Relaxed structures: HfTi2C3

Films of HfTi2C3 were cut with (100) or (110) faces. Each has the bulk's composition, and bare surfaces. Indices refer to the conventional cell of the ordered crystal (I4/mmm). On the cubic axes of the simpler crystal in which Ti and Hf aren't told apart, (100) is of the type {110} and (110) is of the type {100}. The in-plane lattice was held at the bulk's, and all atoms relaxed.

HfTi2C3 (I4/mmm), relaxed in r2SCAN:
{"group": "I4/mmm", "cell": {"a": 3.152, "c": 13.288}, "sites": [["C", "2b", 0, 0, 0.5], ["C", "4e", 0, 0, 0.1711], ["Hf", "2a", 0, 0, 0], ["Ti", "4e", 0, 0, 0.3299]]}

The (100) surface of HfTi2C3 (I4/mmm), 9.4 Å film, relaxed in r2SCAN:
36
Lattice="13.2885 0 0 0 3.1524 0 0 0 20.8193" pbc="T T F"
C 0 1.576 6.443
Hf 6.644 1.576 6.518
C 4.355 1.576 6.601
C 8.934 1.576 6.601
Ti 2.27 1.576 6.702
Ti 11.018 1.576 6.702
C 6.644 0 7.932
Hf 0 0 7.991
C 2.266 0 8.002
Ti 4.395 0 7.995
Ti 8.893 0 7.995
C 11.022 0 8.002
C 0 1.576 9.633
Hf 6.644 1.576 9.643
Ti 2.255 1.576 9.705
C 4.381 1.576 9.677
C 8.908 1.576 9.677
Ti 11.034 1.576 9.705
C 2.263 0 11.142
Ti 4.39 0 11.114
Ti 8.899 0 11.114
C 11.025 0 11.142
Hf 0 0 11.176
C 6.644 0 11.186
Ti 2.249 1.576 12.824
C 4.378 1.576 12.817
Hf 6.644 1.576 12.829
C 8.911 1.576 12.817
Ti 11.039 1.576 12.824
C 0 1.576 12.887
Ti 4.374 0 14.118
Ti 8.915 0 14.118
C 2.29 0 14.218
C 10.999 0 14.218
Hf 0 0 14.302
C 6.644 0 14.376

The (100) surface of HfTi2C3 (I4/mmm), 9.4 Å film, relaxed in PBEsol:
36
Lattice="13.1865 0 0 0 3.1277 0 0 0 20.8193" pbc="T T F"
C 0 1.564 6.458
Hf 6.593 1.564 6.535
C 4.319 1.564 6.626
C 8.867 1.564 6.626
Ti 2.256 1.564 6.731
Ti 10.931 1.564 6.731
Hf 0 0 8.016
C 2.251 0 8.041
Ti 4.368 0 8.041
C 6.593 0 7.961
Ti 8.819 0 8.041
C 10.936 0 8.041
C 0 1.564 9.627
Hf 6.593 1.564 9.643
Ti 2.233 1.564 9.698
C 4.346 1.564 9.666
C 8.84 1.564 9.666
Ti 10.954 1.564 9.698
Ti 4.361 0 11.121
Ti 8.826 0 11.121
Hf 0 0 11.176
C 2.247 0 11.154
C 6.593 0 11.192
C 10.94 0 11.154
Ti 2.226 1.564 12.778
C 4.343 1.564 12.778
Hf 6.593 1.564 12.804
C 8.844 1.564 12.778
Ti 10.961 1.564 12.778
C 0 1.564 12.859
Ti 4.338 0 14.088
Ti 8.849 0 14.088
C 2.274 0 14.193
C 10.913 0 14.193
Hf 0 0 14.284
C 6.593 0 14.361

The (110) surface of HfTi2C3 (I4/mmm), 13.3 Å film, relaxed in r2SCAN:
36
Lattice="4.4582 0 0 -2.2291 6.6442 0 0 0 24.0581" pbc="T T F"
C 0 0 6.39
Hf 2.229 0 6.438
C 2.229 2.279 6.51
C 0 4.365 6.51
Ti 0 2.27 6.622
Ti 2.229 4.375 6.622
C 2.229 0 8.646
Hf 0 0 8.685
Ti 2.229 2.243 8.728
C 0 2.264 8.702
Ti 0 4.401 8.728
C 2.229 4.38 8.702
C 0 0 10.903
Hf 2.229 0 10.912
Ti 0 2.256 10.925
C 2.229 2.269 10.91
C 0 4.375 10.91
Ti 2.229 4.389 10.925
Hf 0 0 13.146
C 0 2.269 13.148
Ti 2.229 2.256 13.133
Ti 0 4.389 13.133
C 2.229 4.375 13.148
C 2.229 0 13.155
Ti 0 2.243 15.33
Ti 2.229 4.401 15.33
C 0 0 15.412
Hf 2.229 0 15.373
C 2.229 2.264 15.356
C 0 4.38 15.356
Ti 2.229 2.27 17.436
Ti 0 4.375 17.436
C 0 2.279 17.548
C 2.229 4.365 17.548
Hf 0 0 17.62
C 2.229 0 17.668

The (110) surface of HfTi2C3 (I4/mmm), 13.3 Å film, relaxed in PBEsol:
36
Lattice="4.4232 0 0 -2.2116 6.5933 0 0 0 24.0581" pbc="T T F"
C 0 0 6.419
Hf 2.212 0 6.477
C 2.212 2.261 6.54
C 0 4.332 6.54
Ti 0 2.247 6.661
Ti 2.212 4.346 6.661
Hf 0 0 8.709
C 2.212 0 8.669
C 0 2.247 8.731
C 2.212 4.346 8.731
Ti 2.212 2.223 8.755
Ti 0 4.37 8.755
C 0 0 10.911
Hf 2.212 0 10.92
Ti 0 2.233 10.935
C 2.212 2.251 10.918
C 0 4.342 10.918
Ti 2.212 4.36 10.935
Hf 0 0 13.139
C 2.212 0 13.148
Ti 2.212 2.233 13.124
C 0 2.251 13.14
C 2.212 4.342 13.14
Ti 0 4.36 13.124
Hf 2.212 0 15.349
Ti 0 2.223 15.303
C 2.212 2.247 15.327
C 0 4.346 15.327
Ti 2.212 4.37 15.303
C 0 0 15.389
Ti 2.212 2.247 17.397
Ti 0 4.346 17.397
C 0 2.261 17.518
C 2.212 4.332 17.518
Hf 0 0 17.581
C 2.212 0 17.639
